Relaxed structures: LaLuN2

Films of LaLuN2 with (110) faces were cut to different thicknesses. Each has the bulk's composition, and bare surfaces. Indices refer to the conventional cell of the ordered crystal (P4/mmm). On the cubic axes of the simpler crystal in which La and Lu aren't told apart, (110) is of the type {100}. The in-plane lattice was held at the bulk's, and all atoms relaxed.

The (110) surface of LaLuN2 (P4/mmm), 5.0 Å film, relaxed in LDA (VASP):
8
Lattice="4.9743 0 0 0 4.9719 0 0 0 15.4841" pbc="T T F"
La 0 2.486 6.377
N 0 0 6.697
Lu 2.487 0 6.705
N 2.487 2.486 6.698
N 2.487 0 8.786
N 0 2.486 8.787
Lu 2.487 2.486 8.779
La 0 0 9.107

The (110) surface of LaLuN2 (P4/mmm), 7.5 Å film, relaxed in LDA (VASP):
12
Lattice="4.9743 0 0 0 4.9719 0 0 0 17.9682" pbc="T T F"
La 0 2.486 6.36
N 0 0 6.559
N 2.487 2.486 6.74
Lu 2.487 0 6.752
La 0 0 8.984
N 2.487 0 8.984
N 0 2.486 8.984
Lu 2.487 2.486 8.984
Lu 2.487 0 11.216
N 2.487 2.486 11.228
N 0 0 11.409
La 0 2.486 11.608

The (110) surface of LaLuN2 (P4/mmm), 9.9 Å film, relaxed in LDA (VASP):
16
Lattice="4.9743 0 0 0 4.9719 0 0 0 20.4523" pbc="T T F"
La 0 2.486 6.345
N 0 0 6.606
N 2.487 2.486 6.744
Lu 2.487 0 6.751
N 0 2.486 8.823
N 2.487 0 8.917
Lu 2.487 2.486 8.905
La 0 0 9.035
La 0 2.486 11.417
Lu 2.487 0 11.547
N 2.487 2.486 11.535
N 0 0 11.629
N 2.487 0 13.708
Lu 2.487 2.486 13.701
N 0 2.486 13.846
La 0 0 14.108

The (110) surface of LaLuN2 (P4/mmm), 12.4 Å film, relaxed in LDA (VASP):
20
Lattice="4.9743 0 0 0 4.9719 0 0 0 22.9364" pbc="T T F"
La 0 2.486 6.358
N 0 0 6.572
Lu 2.487 0 6.779
N 2.487 2.486 6.779
N 0 2.486 8.891
La 0 0 8.992
N 2.487 0 8.991
Lu 2.487 2.486 8.982
N 0 0 11.468
Lu 2.487 0 11.468
La 0 2.486 11.468
N 2.487 2.486 11.468
La 0 0 13.944
N 2.487 0 13.945
N 0 2.486 14.045
Lu 2.487 2.486 13.954
Lu 2.487 0 16.157
N 2.487 2.486 16.157
N 0 0 16.364
La 0 2.486 16.578
